Relaxed structures: Sr2GeSe4

In Sr2GeSe4, one Se atom in 16 (3-fold site) was replaced by P, S or As. All runs used one cell of 28 atoms, in which the atoms and the lattice relaxed.

P substituting for Se (3-fold site) in Sr2GeSe4 (Ama2), 1 in 16, spin-polarized, relaxed in HSE06:
28
Lattice="0.0133 0.0019 7.4768 10.339 0.0453 0.0186 0.0459 10.6693 0.0025" pbc="T T T"
Sr 0.075 10.623 0.162
Se 4.494 2.98 1.013
Se 5.871 7.753 1.036
Se 0.63 2.968 1.081
Se 9.723 7.7 1.136
Se 7.717 0.791 1.759
Se 2.681 9.931 1.805
Se 7.666 4.548 2.316
Se 2.657 6.187 2.392
Sr 2.63 2.056 3.325
Ge 7.735 2.458 3.441
Sr 7.75 8.664 3.36
Ge 2.62 8.289 3.532
Sr 10.316 5.349 3.59
Sr 5.187 5.377 3.871
Se 9.692 2.406 4.749
Se 5.826 2.392 4.836
P 0.729 8.299 4.83
Se 4.625 8.346 4.824
Se 2.529 4.602 5.496
Se 7.849 6.127 5.508
Se 2.527 0.812 6.059
Se 7.928 9.891 6.09
Sr 7.831 3.328 7.06
Sr 2.704 7.41 7.124
Ge 2.558 2.92 7.172
Ge 7.843 7.791 7.202
Sr 5.196 0.033 7.383

P substituting for Se (3-fold site) in Sr2GeSe4 (Ama2), 1 in 16, spin-polarized, relaxed in PBEsol:
28
Lattice="0.0227 -0.0064 7.3988 10.1651 0.0403 0.0317 0.0411 10.4304 -0.0092" pbc="T T T"
Sr 0.083 10.392 0.164
Se 4.473 2.964 1.006
Se 0.573 2.938 1.088
Se 5.737 7.53 1.053
Se 9.63 7.48 1.141
Se 7.576 0.722 1.711
Se 2.657 9.752 1.75
Se 7.537 4.469 2.278
Se 2.619 6.045 2.361
Sr 2.598 2.041 3.282
Sr 7.651 8.434 3.319
Ge 7.606 2.374 3.419
Ge 2.548 8.153 3.531
Sr 10.152 5.215 3.57
Sr 5.104 5.265 3.835
Se 9.58 2.282 4.721
Se 5.677 2.3 4.806
P 0.634 8.149 4.798
Se 4.581 8.193 4.815
Se 2.481 4.531 5.399
Se 7.729 5.937 5.422
Se 2.487 0.745 5.968
Se 7.836 9.684 6.008
Sr 7.696 3.201 6.987
Sr 2.608 7.254 7.038
Ge 2.523 2.863 7.1
Ge 7.733 7.579 7.145
Sr 5.158 10.434 7.282

P substituting for Se (3-fold site) in Sr2GeSe4 (Ama2), 1 in 16, spin-polarized, relaxed in r2SCAN:
28
Lattice="0.0159 0.0014 7.4852 10.3179 0.0417 0.0223 0.0423 10.6314 0.0018" pbc="T T T"
Sr 0.072 10.589 0.153
Se 4.497 2.993 1.014
Se 5.848 7.699 1.041
Se 0.617 2.977 1.081
Se 9.715 7.652 1.135
Se 7.698 0.768 1.769
Se 2.673 9.912 1.813
Se 7.656 4.526 2.319
Se 2.654 6.166 2.39
Sr 2.625 2.061 3.331
Sr 7.736 8.621 3.366
Ge 7.72 2.437 3.453
Ge 2.607 8.268 3.545
Sr 10.299 5.328 3.599
Sr 5.178 5.358 3.867
Se 5.801 2.364 4.84
Se 9.682 2.369 4.759
P 0.713 8.29 4.833
Se 4.624 8.331 4.832
Se 2.523 4.603 5.507
Se 7.835 6.085 5.521
Se 2.526 0.81 6.063
Se 7.912 9.851 6.095
Sr 7.809 3.299 7.073
Sr 2.69 7.39 7.132
Ge 2.555 2.92 7.186
Ge 7.828 7.75 7.217
Sr 5.187 0.027 7.388

S substituting for Se (3-fold site) in Sr2GeSe4 (Ama2), 1 in 16, relaxed in HSE06:
28
Lattice="0.0081 0.0126 7.439 10.373 -0.0123 0.0114 -0.0125 10.6925 0.0179" pbc="T T T"
Sr 10.348 0.047 0.033
Sr 5.156 10.645 0.046
Se 9.763 7.735 1.039
Se 4.537 2.941 1.057
Se 0.668 2.978 1.084
Se 5.903 7.733 1.138
Se 7.775 0.782 1.765
Se 2.544 9.906 1.789
Se 7.79 4.545 2.345
Se 2.618 6.148 2.307
Sr 2.62 2.025 3.324
Sr 7.906 8.67 3.344
Ge 7.778 2.446 3.455
Ge 2.539 8.223 3.461
Sr 0.029 5.352 3.719
Sr 5.198 5.384 3.745
S 0.694 8.201 4.704
Se 5.832 2.397 4.787
Se 9.702 2.388 4.82
Se 4.45 8.303 4.845
Se 2.597 4.563 5.466
Se 7.797 6.147 5.478
Se 2.591 0.8 6.055
Se 7.774 9.902 6.065
Sr 7.734 3.34 7.05
Sr 2.416 7.387 7.008
Ge 2.601 2.907 7.16
Ge 7.801 7.804 7.174

S substituting for Se (3-fold site) in Sr2GeSe4 (Ama2), 1 in 16, relaxed in PBEsol:
28
Lattice="0.0102 0.0029 7.3536 10.2242 -0.0158 0.0144 -0.0162 10.4531 0.0042" pbc="T T T"
Sr 5.085 10.424 0.035
Se 0.593 2.949 1.071
Se 4.508 2.927 1.082
Se 5.725 7.5 1.109
Se 9.638 7.509 1.061
Se 7.671 0.711 1.705
Se 2.502 9.729 1.724
Se 7.684 4.457 2.303
Se 2.565 5.989 2.271
Sr 2.541 2.014 3.28
Sr 7.713 8.433 3.288
Ge 7.674 2.351 3.427
Ge 2.51 8.074 3.434
Sr 5.115 5.232 3.678
Sr 0.02 5.252 3.684
S 0.671 8.071 4.707
Se 5.714 2.28 4.758
Se 9.628 2.281 4.773
Se 4.468 8.166 4.773
Se 2.565 4.503 5.371
Se 7.675 5.949 5.373
Se 2.575 0.753 5.967
Se 7.652 9.688 5.971
Sr 2.462 7.251 6.928
Sr 7.655 3.215 6.963
Ge 2.562 2.863 7.092
Ge 7.671 7.584 7.099
Sr 10.223 0.011 7.348

S substituting for Se (3-fold site) in Sr2GeSe4 (Ama2), 1 in 16, relaxed in r2SCAN:
28
Lattice="0.0093 0.0076 7.4487 10.3395 -0.0136 0.0131 -0.0138 10.6554 0.0109" pbc="T T T"
Sr 10.322 0.029 0.021
Sr 5.142 10.616 0.03
Se 9.73 7.678 1.046
Se 0.645 2.989 1.075
Se 4.53 2.958 1.062
Se 5.85 7.676 1.117
Se 7.75 0.754 1.77
Se 2.537 9.893 1.794
Se 7.766 4.518 2.342
Se 2.602 6.137 2.31
Sr 2.596 2.032 3.329
Sr 7.843 8.621 3.342
Ge 7.755 2.419 3.462
Ge 2.534 8.213 3.472
Sr 0.024 5.34 3.722
Sr 5.177 5.352 3.737
S 0.693 8.205 4.726
Se 9.691 2.35 4.817
Se 5.806 2.357 4.794
Se 4.467 8.299 4.834
Se 2.589 4.566 5.48
Se 7.769 6.098 5.486
Se 2.588 0.799 6.056
Se 7.752 9.853 6.063
Sr 2.447 7.372 7.022
Sr 7.726 3.307 7.059
Ge 2.591 2.905 7.173
Ge 7.769 7.755 7.184

As substituting for Se (3-fold site) in Sr2GeSe4 (Ama2), 1 in 16, spin-polarized, relaxed in HSE06:
28
Lattice="0.0042 0.002 7.4857 10.3647 0.0535 0.0055 0.0544 10.667 0.0027" pbc="T T T"
Sr 0.096 10.598 0.182
Se 4.501 2.992 1.007
Se 5.876 7.758 1.013
Se 0.636 2.963 1.081
Se 9.719 7.698 1.152
Se 7.732 0.796 1.745
Se 2.722 9.929 1.793
Se 7.672 4.548 2.303
Se 2.663 6.183 2.396
Sr 2.647 2.054 3.322
Ge 7.748 2.46 3.43
Sr 7.731 8.673 3.355
Ge 2.649 8.291 3.528
Sr 10.332 5.34 3.557
Sr 5.197 5.369 3.867
Se 9.709 2.407 4.731
Se 5.843 2.393 4.834
Se 4.662 8.343 4.811
As 0.665 8.365 4.885
Se 2.526 4.611 5.498
Se 7.867 6.125 5.506
Se 2.516 0.822 6.064
Se 7.951 9.891 6.096
Sr 7.866 3.328 7.054
Sr 2.794 7.403 7.146
Ge 2.555 2.929 7.175
Ge 7.851 7.788 7.202
Sr 5.204 0.057 7.369

As substituting for Se (3-fold site) in Sr2GeSe4 (Ama2), 1 in 16, spin-polarized, relaxed in PBEsol:
28
Lattice="0.0183 -0.0071 7.4111 10.1775 0.045 0.0251 0.0458 10.4359 -0.0101" pbc="T T T"
Sr 0.099 10.384 0.22
Se 4.479 2.968 0.991
Se 5.738 7.539 1.027
Se 0.583 2.935 1.094
Se 9.622 7.483 1.166
Se 7.57 0.727 1.7
Se 2.706 9.756 1.742
Se 7.527 4.471 2.269
Se 2.63 6.044 2.369
Sr 2.623 2.04 3.283
Sr 7.608 8.45 3.318
Ge 7.606 2.377 3.41
Sr 10.158 5.202 3.541
Ge 2.579 8.16 3.528
Sr 5.109 5.261 3.852
Se 9.583 2.277 4.704
Se 5.684 2.301 4.81
As 0.565 8.224 4.846
Se 4.613 8.192 4.816
Se 2.473 4.539 5.404
Se 7.75 5.939 5.425
Se 2.456 0.749 5.975
Se 7.872 9.69 6.02
Sr 7.721 3.201 6.988
Ge 2.521 2.867 7.104
Sr 2.664 7.251 7.067
Ge 7.743 7.581 7.152
Sr 5.12 0.018 7.265

As substituting for Se (3-fold site) in Sr2GeSe4 (Ama2), 1 in 16, spin-polarized, relaxed in r2SCAN:
28
Lattice="0.0069 0.0019 7.4934 10.3437 0.0473 0.0093 0.0481 10.6329 0.0026" pbc="T T T"
Sr 0.088 10.572 0.176
Se 4.505 3.002 1.007
Se 5.855 7.704 1.021
Se 0.624 2.974 1.083
Se 9.715 7.653 1.15
Se 7.712 0.773 1.755
Se 2.711 9.911 1.799
Se 7.662 4.527 2.307
Se 2.659 6.163 2.392
Sr 2.642 2.058 3.329
Ge 7.733 2.438 3.443
Sr 7.718 8.633 3.361
Ge 2.635 8.271 3.538
Sr 10.316 5.32 3.568
Sr 5.188 5.352 3.863
Se 9.699 2.369 4.742
Se 5.817 2.364 4.839
Se 4.655 8.331 4.821
As 0.647 8.355 4.881
Se 2.521 4.611 5.508
Se 7.853 6.086 5.518
Se 2.513 0.82 6.069
Se 7.931 9.854 6.102
Sr 7.842 3.3 7.067
Sr 2.763 7.385 7.15
Ge 2.553 2.929 7.189
Ge 7.836 7.749 7.218
Sr 5.193 0.047 7.374
